Relaxed structures: CuAlTe2

In CuAlTe2, one Al atom in 8 was replaced by Ge or Pb. All runs used one cell of 32 atoms, in which the atoms and the lattice relaxed.

Ge substituting for Al in CuAlTe2 (I-42d), 1 in 8, relaxed in r2SCAN (VASP):
{"group": "I-4", "cell": {"a": 8.57, "c": 24.076}, "sites": [["Al", "2a", 0, 0, 0], ["Al", "2b", 0, 0, 0.5], ["Al", "2c", 0, 0.5, 0.25], ["Al", "8g", 0.246, 0.2505, 0.3756], ["Cu", "4e", 0, 0, 0.2489], ["Cu", "4f", 0, 0.5, 0.5021], ["Cu", "8g", 0.2487, 0.7497, 0.3755], ["Ge", "2d", 0, 0.5, 0.75], ["Te", "8g", 0.0028, 0.7474, 0.9366], ["Te", "8g", 0.0036, 0.2472, 0.1872], ["Te", "8g", 0.0046, 0.2341, 0.6854], ["Te", "8g", 0.0052, 0.7435, 0.4391]]}

Ge substituting for Al in CuAlTe2 (I-42d), 1 in 8, relaxed in PBEsol (GPAW):
{"group": "I-4", "cell": {"a": 8.507, "c": 23.934}, "sites": [["Al", "2a", 0, 0, 0], ["Al", "2b", 0, 0, 0.5], ["Al", "2c", 0, 0.5, 0.25], ["Al", "8g", 0.2461, 0.25, 0.3755], ["Cu", "4e", 0, 0, 0.2485], ["Cu", "4f", 0, 0.5, 0.502], ["Cu", "8g", 0.2488, 0.7496, 0.3756], ["Ge", "2d", 0, 0.5, 0.75], ["Te", "8g", 0.0049, 0.7451, 0.9367], ["Te", "8g", 0.0058, 0.2453, 0.1871], ["Te", "8g", 0.007, 0.2328, 0.6857], ["Te", "8g", 0.0072, 0.7416, 0.439]]}

Pb substituting for Al in CuAlTe2 (I-42d), 1 in 8, relaxed in r2SCAN (VASP):
{"group": "I-4", "cell": {"a": 8.602, "c": 24.29}, "sites": [["Al", "2a", 0, 0, 0], ["Al", "2b", 0, 0, 0.5], ["Al", "2c", 0, 0.5, 0.25], ["Al", "8g", 0.242, 0.2543, 0.3772], ["Cu", "4e", 0, 0, 0.2485], ["Cu", "4f", 0, 0.5, 0.5059], ["Cu", "8g", 0.2446, 0.7448, 0.3775], ["Pb", "2d", 0, 0.5, 0.75], ["Te", "8g", 0.0024, 0.7503, 0.9357], ["Te", "8g", 0.0036, 0.2477, 0.1873], ["Te", "8g", 0.0043, 0.2183, 0.6794], ["Te", "8g", 0.0048, 0.7389, 0.442]]}

Pb substituting for Al in CuAlTe2 (I-42d), 1 in 8, relaxed in PBEsol (GPAW):
{"group": "I-4", "cell": {"a": 8.536, "c": 24.146}, "sites": [["Al", "2a", 0, 0, 0], ["Al", "2b", 0, 0, 0.5], ["Al", "2c", 0, 0.5, 0.25], ["Al", "8g", 0.2424, 0.2534, 0.377], ["Cu", "4e", 0, 0, 0.2476], ["Cu", "4f", 0, 0.5, 0.5058], ["Cu", "8g", 0.2443, 0.2556, 0.1226], ["Pb", "2d", 0, 0.5, 0.75], ["Te", "8g", 0.0049, 0.7481, 0.9356], ["Te", "8g", 0.0055, 0.2459, 0.1871], ["Te", "8g", 0.0067, 0.7371, 0.4418], ["Te", "8g", 0.007, 0.2165, 0.6801]]}
